Relaxed structures: SiTe2

Superlattices of SiTe2 and RuTe2 were built with (001) interfaces. Each has n planes of Si and then n of Ru, and n was varied. Each stands free: its atoms and lattice relaxed, so the two kinds of layer share one in-plane lattice. The two pure crystals are given unstrained, in the same structure.

SiTe2 (Pa-3), relaxed in BEEF-vdW (VASP):
{"group": "Pa-3", "cell": {"a": 6.895}, "sites": [["Si", "4a", 0, 0, 0], ["Te", "8c", 0.1352, 0.6352, 0.8648]]}

RuSiTe4 (P21/c), 1 + 1 superlattice, relaxed in PBEsol (VASP):
{"group": "P2_1/c", "cell": {"a": 6.641, "b": 6.529, "c": 6.655, "beta": 92.05}, "sites": [["Ru", "2a", 0, 0, 0], ["Si", "2d", 0.5, 0, 0.5], ["Te", "4e", 0.1124, 0.6355, 0.1441], ["Te", "4e", 0.3579, 0.1176, 0.1197]]}

RuSiTe4 (P21/c), 1 + 1 superlattice, relaxed in BEEF-vdW (VASP):
{"group": "P2_1/c", "cell": {"a": 6.817, "b": 6.701, "c": 6.797, "beta": 91.44}, "sites": [["Ru", "2a", 0, 0, 0], ["Si", "2d", 0.5, 0, 0.5], ["Te", "4e", 0.108, 0.135, 0.6408], ["Te", "4e", 0.3585, 0.6125, 0.6145]]}

RuSiTe4 (Pca21), 2 + 2 superlattice, relaxed in PBEsol (VASP):
{"group": "Pca2_1", "cell": {"a": 6.459, "b": 13.656, "c": 6.448}, "sites": [["Ru", "4a", 0.0007, 0.6148, 0.9964], ["Si", "4a", 0.0093, 0.8593, 0.5038], ["Te", "4a", 0.1193, 0.9446, 0.8822], ["Te", "4a", 0.1217, 0.2104, 0.6155], ["Te", "4a", 0.1308, 0.4422, 0.8677], ["Te", "4a", 0.1351, 0.6739, 0.6344]]}

RuSiTe4 (Pca21), 2 + 2 superlattice, relaxed in BEEF-vdW (VASP):
{"group": "Pca2_1", "cell": {"a": 6.611, "b": 14.05, "c": 6.631}, "sites": [["Ru", "4a", 0.0025, 0.386, 0.5109], ["Si", "4a", 0.0125, 0.1418, 0.9899], ["Te", "4a", 0.1043, 0.0641, 0.6033], ["Te", "4a", 0.1154, 0.7866, 0.8858], ["Te", "4a", 0.1309, 0.5585, 0.6378], ["Te", "4a", 0.1331, 0.3285, 0.8723]]}

RuTe2 (Pa-3), relaxed in r2SCAN (VASP):
{"group": "Pa-3", "cell": {"a": 6.44}, "sites": [["Ru", "4a", 0, 0, 0], ["Te", "8c", 0.1267, 0.6267, 0.8733]]}

RuTe2 (Pa-3), relaxed in BEEF-vdW (VASP):
{"group": "Pa-3", "cell": {"a": 6.502}, "sites": [["Ru", "4a", 0, 0, 0], ["Te", "8c", 0.1271, 0.6271, 0.8729]]}
